Relaxed structures: ZrTa6C7

Biaxial strain was applied to ZrTa6C7 in the (001) plane. Positive strain is tensile. Indices refer to the conventional cell of the ordered crystal (C2/m). On the cubic axes of the simpler crystal in which Zr and Ta aren't told apart, (001) is of the type {331}. The atoms and the rest of the lattice relaxed, so that the only stress is the imposed one.

ZrTa6C7 (C2/m), relaxed in PBEsol (VASP):
{"group": "C2/m", "cell": {"a": 13.781, "b": 3.16, "c": 7.75, "beta": 111.97}, "sites": [["C", "2c", 0, 0, 0.5], ["C", "4i", 0.0736, 0.5, 0.2237], ["C", "4i", 0.1454, 0, 0.9273], ["C", "4i", 0.2151, 0.5, 0.6446], ["Ta", "4i", 0.0716, 0.5, 0.7123], ["Ta", "4i", 0.1445, 0, 0.4323], ["Ta", "4i", 0.2145, 0.5, 0.1443], ["Zr", "2a", 0, 0, 0]]}

ZrTa6C7 (C2/m), +1% biaxial strain in the (001) plane, relaxed in r2SCAN (VASP):
{"group": "C2/m", "cell": {"a": 14.003, "b": 3.211, "c": 7.761, "beta": 112.21}, "sites": [["C", "2c", 0, 0, 0.5], ["C", "4i", 0.0737, 0.5, 0.2241], ["C", "4i", 0.1457, 0, 0.9272], ["C", "4i", 0.2152, 0.5, 0.6447], ["Ta", "4i", 0.0716, 0.5, 0.7114], ["Ta", "4i", 0.1448, 0, 0.4323], ["Ta", "4i", 0.215, 0.5, 0.1445], ["Zr", "2a", 0, 0, 0]]}

ZrTa6C7 (C2/m), +1% biaxial strain in the (001) plane, relaxed in PBEsol (VASP):
{"group": "C2/m", "cell": {"a": 13.919, "b": 3.192, "c": 7.712, "beta": 112.19}, "sites": [["C", "2c", 0, 0, 0.5], ["C", "4i", 0.0737, 0.5, 0.2237], ["C", "4i", 0.1455, 0, 0.9273], ["C", "4i", 0.2152, 0.5, 0.6446], ["Ta", "4i", 0.0716, 0.5, 0.7121], ["Ta", "4i", 0.1445, 0, 0.4324], ["Ta", "4i", 0.2145, 0.5, 0.1442], ["Zr", "2a", 0, 0, 0]]}

ZrTa6C7 (C2/m), +2% biaxial strain in the (001) plane, relaxed in r2SCAN (VASP):
{"group": "C2/m", "cell": {"a": 14.142, "b": 3.242, "c": 7.729, "beta": 112.47}, "sites": [["C", "2c", 0, 0, 0.5], ["C", "4i", 0.0738, 0.5, 0.2241], ["C", "4i", 0.1458, 0, 0.9272], ["C", "4i", 0.2152, 0.5, 0.6448], ["Ta", "4i", 0.0717, 0.5, 0.711], ["Ta", "4i", 0.1449, 0, 0.4324], ["Ta", "4i", 0.2151, 0.5, 0.1445], ["Zr", "2a", 0, 0, 0]]}

ZrTa6C7 (C2/m), +2% biaxial strain in the (001) plane, relaxed in PBEsol (VASP):
{"group": "C2/m", "cell": {"a": 14.057, "b": 3.223, "c": 7.676, "beta": 112.42}, "sites": [["C", "2c", 0, 0, 0.5], ["C", "4i", 0.0738, 0.5, 0.2238], ["C", "4i", 0.1457, 0, 0.9272], ["C", "4i", 0.2153, 0.5, 0.6447], ["Ta", "4i", 0.0717, 0.5, 0.7119], ["Ta", "4i", 0.1445, 0, 0.4326], ["Ta", "4i", 0.2145, 0.5, 0.1442], ["Zr", "2a", 0, 0, 0]]}

ZrTa6C7 (C2/m), +3% biaxial strain in the (001) plane, relaxed in r2SCAN (VASP):
{"group": "C2/m", "cell": {"a": 14.28, "b": 3.274, "c": 7.698, "beta": 112.72}, "sites": [["C", "2c", 0, 0, 0.5], ["C", "4i", 0.0739, 0.5, 0.2241], ["C", "4i", 0.1459, 0, 0.9271], ["C", "4i", 0.2153, 0.5, 0.6448], ["Ta", "4i", 0.072, 0.5, 0.7105], ["Ta", "4i", 0.1452, 0, 0.4323], ["Ta", "4i", 0.2152, 0.5, 0.1444], ["Zr", "2a", 0, 0, 0]]}

ZrTa6C7 (C2/m), +3% biaxial strain in the (001) plane, relaxed in PBEsol (VASP):
{"group": "C2/m", "cell": {"a": 14.195, "b": 3.255, "c": 7.642, "beta": 112.65}, "sites": [["C", "2c", 0, 0, 0.5], ["C", "4i", 0.0738, 0.5, 0.2238], ["C", "4i", 0.1458, 0, 0.9272], ["C", "4i", 0.2154, 0.5, 0.6447], ["Ta", "4i", 0.0719, 0.5, 0.7116], ["Ta", "4i", 0.1446, 0, 0.4326], ["Ta", "4i", 0.2145, 0.5, 0.144], ["Zr", "2a", 0, 0, 0]]}

ZrTa6C7 (C2/m), +3% biaxial strain in the (001) plane, other dimensions held, relaxed in r2SCAN (VASP):
{"group": "C2/m", "cell": {"a": 14.28, "b": 3.274, "c": 7.829, "beta": 112.57}, "sites": [["C", "2c", 0, 0, 0.5], ["C", "4i", 0.0738, 0.5, 0.2245], ["C", "4i", 0.1459, 0, 0.927], ["C", "4i", 0.2151, 0.5, 0.6448], ["Ta", "4i", 0.0722, 0.5, 0.71], ["Ta", "4i", 0.1457, 0, 0.4317], ["Ta", "4i", 0.2158, 0.5, 0.1446], ["Zr", "2a", 0, 0, 0]]}

ZrTa6C7 (C2/m), +3% biaxial strain in the (001) plane, other dimensions held, relaxed in PBEsol (VASP):
{"group": "C2/m", "cell": {"a": 14.195, "b": 3.255, "c": 7.783, "beta": 112.56}, "sites": [["C", "2c", 0, 0, 0.5], ["C", "4i", 0.0738, 0.5, 0.2242], ["C", "4i", 0.1457, 0, 0.9271], ["C", "4i", 0.2152, 0.5, 0.6447], ["Ta", "4i", 0.0718, 0.5, 0.7114], ["Ta", "4i", 0.1449, 0, 0.4323], ["Ta", "4i", 0.215, 0.5, 0.1443], ["Zr", "2a", 0, 0, 0]]}
